Relaxed structures: MgInAlO4

One point defect at a time was put into MgInAlO4: O vacancy (next to 1 Al, 1 In and 2 Mg); Al vacancy (4-fold site); O interstitial. The perfect cell has 28 atoms. Its lattice was held, and the atoms relaxed.

A neutral O vacancy (next to 1 Al, 1 In and 2 Mg) in MgInAlO4 (Cm), 28-atom cell, relaxed in r2SCAN:
27
Lattice="5.2373 3.035 -0.0163 5.2373 -3.035 -0.0163 -3.4603 0 -9.6953" pbc="T T T"
Mg -0.068 0.166 -9.12
O -1.861 0.136 -8.456
O 3.793 0.041 -8.42
O 0.914 1.713 -8.411
In 1.946 -1.331 -7.731
Al 5.205 -0.406 -7.19
In 2.768 1.661 -7.197
O 6.743 0.066 -6.269
O 4.475 -1.558 -6.027
O 1.803 0.048 -6.028
O 4.488 1.507 -5.995
Al 0.095 0.002 -5.441
Mg 3.501 -0.087 -4.873
Mg 6.973 0.044 -4.289
O 5.144 -0.052 -3.669
O 0.208 0.017 -3.577
O 2.628 1.408 -3.616
O 2.568 -1.334 -3.54
Al 1.869 0.11 -2.551
In 4.438 1.49 -2.489
In 4.368 -1.509 -2.392
O 3.324 0.027 -1.357
O 6.27 -1.619 -1.279
O 8.826 -0.035 -1.153
O 6.205 1.417 -1.19
Al 7.089 -0.054 -0.605
Mg 5.381 2.85 -0.063

A neutral O vacancy (next to 1 Al, 1 In and 2 Mg) in MgInAlO4 (Cm), 28-atom cell, relaxed in PBEsol:
27
Lattice="5.2468 3.0375 -0.0142 5.2468 -3.0375 -0.0142 -3.4706 0 -9.7146" pbc="T T T"
Mg -0.071 0.195 -9.114
O -1.874 0.143 -8.472
O 3.782 0.067 -8.45
O 0.898 1.759 -8.412
In 1.973 -1.321 -7.752
Al 5.211 -0.33 -7.165
In 2.752 1.668 -7.213
O 6.785 0.081 -6.254
O 4.521 1.455 -6.059
O 4.49 -1.559 -6.043
O 1.811 0.044 -6.04
Al 0.095 -0.012 -5.471
Mg 3.487 -0.121 -4.874
Mg 6.985 0.011 -4.274
O 5.143 -0.048 -3.68
O 0.198 -0.008 -3.597
O 2.606 1.36 -3.615
O 2.586 -1.377 -3.537
Al 1.86 0.034 -2.52
In 4.409 1.489 -2.499
In 4.398 -1.513 -2.399
O 6.279 -1.605 -1.267
O 3.342 0.014 -1.339
O 8.842 -0.03 -1.153
O 6.239 1.48 -1.238
Al 7.097 -0.027 -0.615
Mg 5.377 2.872 -0.06

A neutral Al vacancy (4-fold site) in MgInAlO4 (Cm), 28-atom cell, spin-polarized, relaxed in r2SCAN:
27
Lattice="5.2373 3.035 -0.0163 5.2373 -3.035 -0.0163 -3.4603 0 -9.6953" pbc="T T T"
Mg -0.009 0 -9.046
O 3.622 0 -8.586
O 0.826 -1.683 -8.462
O -1.843 0 -8.481
O 0.826 1.683 -8.462
Al 5.291 0 -7.444
In 2.597 -1.514 -7.337
In 2.597 1.514 -7.337
O 4.359 -1.116 -6.239
O 6.822 0 -6.249
O 4.359 1.116 -6.239
O 1.958 0 -6.042
Mg 3.476 0 -4.75
Mg 6.961 0 -4.278
O 5.138 0 -3.646
O 2.583 -1.367 -3.527
O 2.583 1.367 -3.527
O 0.242 0 -3.321
In 4.403 -1.516 -2.422
Al 1.826 0 -2.428
In 4.403 1.516 -2.422
O 3.351 0 -1.317
O 6.226 -1.548 -1.194
O 8.758 0 -1.185
O 6.226 1.548 -1.194
Al 7.04 0 -0.683
Mg 0.013 0 -0.004

A neutral Al vacancy (4-fold site) in MgInAlO4 (Cm), 28-atom cell, spin-polarized, relaxed in PBEsol:
27
Lattice="5.2468 3.0375 -0.0142 5.2468 -3.0375 -0.0142 -3.4706 0 -9.7146" pbc="T T T"
Mg 0.005 0 -9.049
O 3.645 0 -8.603
O 0.85 -1.688 -8.488
O -1.84 0 -8.464
O 0.85 1.688 -8.488
Al 5.302 0 -7.471
In 2.603 -1.501 -7.323
In 2.603 1.501 -7.323
O 4.39 -1.111 -6.251
O 6.833 0 -6.252
O 4.39 1.111 -6.251
O 1.896 0 -6.078
Mg 3.436 0 -4.784
Mg 6.958 0 -4.274
O 5.121 0 -3.667
O 2.574 -1.371 -3.534
O 2.574 1.371 -3.534
O 0.23 0 -3.325
In 4.4 -1.516 -2.431
Al 1.822 0 -2.428
In 4.4 1.516 -2.431
O 3.357 0 -1.31
O 6.242 -1.554 -1.194
O 8.783 0 -1.177
O 6.242 1.554 -1.194
Al 7.054 0 -0.687
Mg 0.034 0 -0.006

A neutral O interstitial in MgInAlO4 (Cm), 28-atom cell, relaxed in r2SCAN:
29
Lattice="5.2373 3.035 -0.0163 5.2373 -3.035 -0.0163 -3.4603 0 -9.6953" pbc="T T T"
Mg 1.785 -3.012 -9.664
Mg -0.015 -0.021 -9.035
O 3.659 -0.014 -8.489
O -1.85 0.084 -8.469
O 0.901 1.624 -8.498
O 0.791 -1.717 -8.408
Al 5.332 -0.158 -7.468
In 2.69 1.557 -7.316
In 2.546 -1.51 -7.193
O 6.739 -0.041 -6.253
O 4.511 -1.373 -6.234
O 1.75 0.092 -6.025
O 4.378 1.683 -5.982
Al 0.024 0.124 -5.449
Mg 3.604 0.143 -4.913
O 3.049 -1.704 -4.344
Mg 6.934 -0.155 -4.304
O 5.119 -0.021 -3.647
O 0.187 0.065 -3.56
O 2.601 1.268 -3.538
O 2.194 -1.587 -3.099
In 4.337 -1.493 -2.42
In 4.427 1.516 -2.428
Al 1.789 0.136 -2.35
O 3.344 0.022 -1.307
O 6.217 -1.527 -1.245
O 8.775 0.002 -1.183
O 6.176 1.595 -1.138
Al 7.045 0.035 -0.65

A neutral O interstitial in MgInAlO4 (Cm), 28-atom cell, relaxed in PBEsol:
29
Lattice="5.2468 3.0375 -0.0142 5.2468 -3.0375 -0.0142 -3.4706 0 -9.7146" pbc="T T T"
Mg 1.78 -3.001 -9.678
Mg -0.018 -0.007 -9.043
O 3.658 -0.004 -8.507
O -1.86 0.088 -8.486
O 0.887 1.647 -8.509
O 0.792 -1.701 -8.422
Al 5.327 -0.122 -7.463
In 2.675 1.561 -7.333
In 2.549 -1.508 -7.206
O 6.75 -0.036 -6.254
O 4.512 -1.378 -6.239
O 1.75 0.092 -6.031
O 4.399 1.649 -6.022
Al 0.011 0.112 -5.466
Mg 3.602 0.132 -4.921
O 3.058 -1.72 -4.352
Mg 6.946 -0.172 -4.305
O 5.126 -0.02 -3.653
O 0.187 0.055 -3.571
O 2.604 1.256 -3.543
O 2.204 -1.608 -3.098
In 4.354 -1.495 -2.423
In 4.428 1.516 -2.431
Al 1.792 0.116 -2.345
O 3.358 0.019 -1.302
O 6.234 -1.526 -1.245
O 8.8 0.004 -1.179
O 6.196 1.616 -1.149
Al 7.061 0.043 -0.657
